Relaxed structures: InAl3N4

In InAl3N4, every N atom was replaced by P or As. Each began in the structure of InAl3N4, and the atoms and the lattice relaxed within its symmetry.

InAl3As4 (Pm), relaxed in r2SCAN (VASP):
{"group": "Pm", "cell": {"a": 6.709, "b": 4.074, "c": 7.065, "beta": 90.05}, "sites": [["Al", "1a", 0.0002, 0, 0.3292], ["Al", "1b", 0.0005, 0.5, 0.8378], ["Al", "1b", 0.4998, 0.5, 0.1676], ["As", "1a", 0.1052, 0, 0.6655], ["As", "1a", 0.6315, 0, 0.3173], ["As", "1b", 0.1299, 0.5, 0.1681], ["As", "1b", 0.6356, 0.5, 0.8498], ["In", "1a", 0.4974, 0, 0.6649]]}
